Computed properties of In2TeS4 (C2/m)

This crystal was built from In2Te5 (C2/m) by replacing 80% of the Te by S in an ordered pattern.

Structure relaxed by HSE06+D3 in the program VASP. Relaxed separately: r2SCAN+D3(BJ) (VASP) and the machine-learned potential PET-MAD-S 1.6+D3(BJ).

Computing times, on virtual CPUs of a shared Intel Xeon server
Method | k-points | One run
HSE06+D3 (VASP) | 4×4×4 | not given
r2SCAN+D3(BJ) (VASP) | 6×6×6 | not given
r2SCAN+D4 (VASP) | 6×6×6 | not given
TASK (GPAW) | 6×6×6 | 5.1 min on 6 CPUs
r2SCAN0 (VASP) | 3×3×3 | not given
PET-MAD-S 1.6+D3(BJ) | n/a | under 1 s on 1 CPU
One run is the wall time to compute the 7-atom cell from scratch, at fixed geometry with those k-points, plus any analysis of its bands, orbitals and charges, which differs between methods. Semilocal runs correct the energies, forces and stresses of HSE06+D3 (VASP) for a coarse k-mesh, and a single run's time leaves them out.

Spin-orbit coupling is left out of the properties listed below, though the crystal holds Te. The formation energy's elemental references include the S8 molecule. HSE06+D3 (VASP): In tests on layered crystals, this functional mostly had a layer's own lattice within 1%, but put the layers 2 to 3% too far apart. The HSE06+D3 k-mesh is coarse, which can put its gap about 0.05 eV off.

Property | HSE06+D3 | r2SCAN+D3(BJ) | PET-MAD-S 1.6+D3(BJ)
Band gap (eV) | 1.72 | 1.12 | n/a
Formation energy (eV/atom) | n/a | −0.522 | −0.549
Volume per atom (Å³) | 27.40 | 25.93 | 25.70
Bulk modulus (GPa) | n/a | n/a | 22
Harmonic-mean electron mass (m_e) | n/a | 0.341 | n/a

In HSE06+D3 the gap is indirect; the valence edge is mainly Te p and S p. r2SCAN0 typically makes a semiconductor's gap 0.7 eV too wide. The hybrid r2SCAN0 in the program VASP disagrees on the band gap, giving 2.55 eV.

At 0 K, PET-MAD-S 1.6+D3(BJ) finds it unstable, with imaginary vibration in a supercell of 28 atoms (down to 67i cm⁻¹).

data_In2TeS4
_symmetry_space_group_name_H-M 'C2/m'
_symmetry_Int_Tables_number 12
_cell_length_a 12.57
_cell_length_b 3.887
_cell_length_c 9.548
_cell_angle_alpha 90
_cell_angle_beta 124.69
_cell_angle_gamma 90
loop_
_atom_site_label
_atom_site_fract_x
_atom_site_fract_y
_atom_site_fract_z
In1 0.3867 0 0.6112
Te1 0 0 0
S1 0.1723 0 0.5849
S2 0.4151 0 0.1103